Monoclinic Pb2MgZnTe4 from first principles

This crystal was derived from Pb2CdZnSe4 (Pm; itself made from CdSe by substitution) by replacing Cd by Mg, then replacing Se by Te.

Structure relaxed by HSE06 in our DFT code. Relaxed separately: r2SCAN (our DFT code) and the machine-learned potential PET-MAD-S 1.6.

Computing times, on virtual CPUs of a shared AMD EPYC server
Method | k-points | One run
HSE06 (our DFT code) | 4×6×3 | 79 s on 4 CPUs
HSE06 (VASP) | 3×4×2 | not given
r2SCAN (our DFT code) | 4×6×3 | 1.7 min on 1 CPU
TASK (VASP) | 4×6×3 | not given
MS2 (GPAW) | 4×6×3 | not given
DSH (VASP) | 2×4×2 | not given
PET-MAD-S 1.6 | n/a | under 1 s on 1 CPU
One run is the wall time to compute the 8-atom cell from scratch, at fixed geometry with those k-points, plus any analysis of its bands, orbitals and charges, which differs between methods. One run of DSH (VASP) leaves out the run for its permittivity. Semilocal runs correct the energies, forces and stresses of HSE06 (VASP) for a coarse k-mesh, and a single run's time leaves them out.

Spin-orbit coupling is left out of the properties listed below, though the crystal holds Pb and Te.

data_Pb2MgZnTe4
_symmetry_space_group_name_H-M 'Pm'
_symmetry_Int_Tables_number 6
_cell_length_a 7.067
_cell_length_b 4.497
_cell_length_c 9.621
_cell_angle_alpha 90
_cell_angle_beta 90.17
_cell_angle_gamma 90
loop_
_atom_site_label
_atom_site_fract_x
_atom_site_fract_y
_atom_site_fract_z
Zn1 0.0002 0.5 0.8467
Te1 0.113 0.5 0.1167
Te2 0.6029 0 0.3049
Te3 0.0951 0 0.7123
Te4 0.6233 0.5 0.8729
Mg1 0.5089 0.5 0.1513
Pb1 0.0308 0 0.3206
Pb2 0.5223 0 0.6746

Property | HSE06 | r2SCAN | PET-MAD-S 1.6
Band gap (eV) | 1.60 | 1.23 | n/a
Formation energy (eV/atom) | −0.538 | −0.541 | −0.571
Volume per atom (Å³) | 38.22 | 38.02 | 37.98
Harmonic-mean electron mass (m_e) | 0.470 | 0.481 | n/a
Harmonic-mean hole mass (m_e) | 0.47 | 0.49 | n/a
Highest TO phonon at Γ (cm⁻¹) | n/a | n/a | 270

In HSE06 the gap is indirect. TASK in the program VASP disagrees on the band gap, giving 2.18 eV. PBEsol in our DFT code disagrees on the formation energy, giving −0.355 eV/atom.

At 0 K, PBEsol in our DFT code finds it unstable against strain.